Relaxed structures: HfMoAs4

Films of HfMoAs4 with (010) faces were cut to different thicknesses. Each has the bulk's composition, and bare surfaces. Indices refer to the conventional cell of the ordered crystal (Cm). The in-plane lattice was held at the bulk's, and all atoms relaxed.

The (010) surface of HfMoAs4 (Cm), 5.0 Å film, relaxed in PBEsol (GPAW):
18
Lattice="8.8137 -0.0027 0 -2.9525 7.2713 0 0 0 16.3559" pbc="T T F"
As 5.463 0.858 6.351
As 0.75 6.312 6.423
As 0.17 1.683 6.573
Hf 4.301 3.348 6.598
Mo 1.367 3.877 6.67
As 5.622 5.71 6.899
Mo 7.318 0.383 8.178
As 2.56 2.201 8.178
As 6.342 2.736 8.178
As -0.519 4.324 8.178
As 2.984 5.224 8.178
Hf -1.282 6.971 8.178
As 5.622 5.71 9.457
Mo 1.367 3.877 9.686
As 0.17 1.683 9.783
Hf 4.301 3.348 9.758
As 0.75 6.312 9.933
As 5.463 0.858 10.005

The (010) surface of HfMoAs4 (Cm), 6.7 Å film, relaxed in PBEsol (GPAW):
24
Lattice="8.8137 -0.0027 0 -2.9525 7.2713 0 0 0 18.0339" pbc="T T F"
As 5.483 0.807 6.375
As 5.493 5.697 6.508
As 0.788 6.313 6.487
As 0.113 1.821 6.597
Hf 4.367 3.344 6.607
Mo 1.397 3.896 6.798
Hf -1.485 6.984 7.968
Mo 7.325 0.314 8.164
As 6.376 2.744 8.225
As 3.201 5.155 8.196
As 2.636 2.19 8.283
As -0.527 4.347 8.265
As 5.356 0.71 9.769
As 0.27 1.52 9.838
As 5.567 5.825 9.751
As 0.493 6.381 9.809
Mo 1.442 3.951 9.87
Hf 4.398 3.347 10.066
Mo 7.281 0.259 11.236
As 3.043 5.455 11.437
Hf -1.517 6.981 11.427
As 2.562 2.062 11.526
As 6.671 2.676 11.547
As -0.4 4.444 11.659

The (010) surface of HfMoAs4 (Cm), 8.4 Å film, relaxed in PBEsol (GPAW):
30
Lattice="8.8137 -0.0027 0 -2.9525 7.2713 0 0 0 19.7118" pbc="T T F"
As 5.55 0.838 6.337
As 0.806 6.365 6.444
As 0.156 1.76 6.613
Hf 4.364 3.349 6.602
As 5.555 5.678 6.608
Mo 1.338 3.948 6.757
As 6.403 2.727 8.141
Hf -1.436 6.948 8.056
Mo 7.329 0.307 8.217
As 2.548 2.197 8.185
As 3.13 5.185 8.161
As -0.551 4.351 8.251
As 5.39 0.741 9.856
As 0.244 1.455 9.856
Hf 4.367 3.339 9.856
Mo 1.421 3.93 9.856
As 5.545 5.851 9.856
As 0.565 6.406 9.856
Mo 7.329 0.307 11.495
As 2.548 2.197 11.526
As -0.551 4.351 11.461
As 6.403 2.727 11.571
As 3.13 5.185 11.551
Hf -1.436 6.948 11.656
Mo 1.338 3.948 12.955
As 0.156 1.76 13.098
Hf 4.364 3.349 13.109
As 5.555 5.678 13.104
As 0.806 6.365 13.268
As 5.55 0.838 13.375

The (010) surface of HfMoAs4 (Cm), 10.1 Å film, relaxed in PBEsol (GPAW):
36
Lattice="8.8137 -0.0027 0 -2.9525 7.2713 0 0 0 21.3898" pbc="T T F"
As 5.483 0.813 6.376
As 0.763 6.309 6.462
As 0.146 1.776 6.609
Hf 4.373 3.346 6.602
As 5.527 5.701 6.594
Mo 1.377 3.902 6.773
Hf -1.449 6.973 8.047
As 6.414 2.763 8.136
Mo 7.303 0.323 8.195
As 2.615 2.18 8.231
As 3.16 5.171 8.165
As -0.52 4.366 8.254
As 0.205 1.501 9.831
As 5.516 5.859 9.796
As 0.605 6.395 9.83
As 5.388 0.765 9.853
Hf 4.408 3.346 9.913
Mo 1.439 3.928 9.886
Mo 7.322 0.291 11.504
As -0.495 4.402 11.536
Hf -1.476 6.983 11.477
As 2.585 2.224 11.593
As 6.488 2.758 11.56
As 3.136 5.135 11.559
As 5.363 0.729 13.136
As 0.229 1.537 13.225
Mo 1.42 3.96 13.195
As 5.545 5.815 13.159
Hf 4.434 3.336 13.343
As 0.53 6.4 13.254
Mo 7.26 0.265 14.617
As 2.596 2.066 14.795
As 3.077 5.41 14.781
Hf -1.51 6.983 14.787
As 6.646 2.672 14.928
As -0.401 4.45 15.014
